Relaxed structures: ScCu2InO4

In ScCu2InO4, every Sc atom was replaced by Al, Ga or Y. Each began in the structure of ScCu2InO4, and the atoms and the lattice relaxed within its symmetry.

YCu2InO4 (C2/m), held on the lattice of ScCu2InO4, relaxed in PBEsol (VASP):
{"group": "C2/m", "cell": {"a": 11.592, "b": 3.256, "c": 5.67, "beta": 99.56}, "sites": [["Cu", "4i", 0.25, 0, 0.226], ["In", "2b", 0, 0.5, 0], ["O", "4i", 0.0939, 0, 0.1886], ["O", "4i", 0.0942, 0.5, 0.7064], ["Y", "2c", 0, 0, 0.5]]}
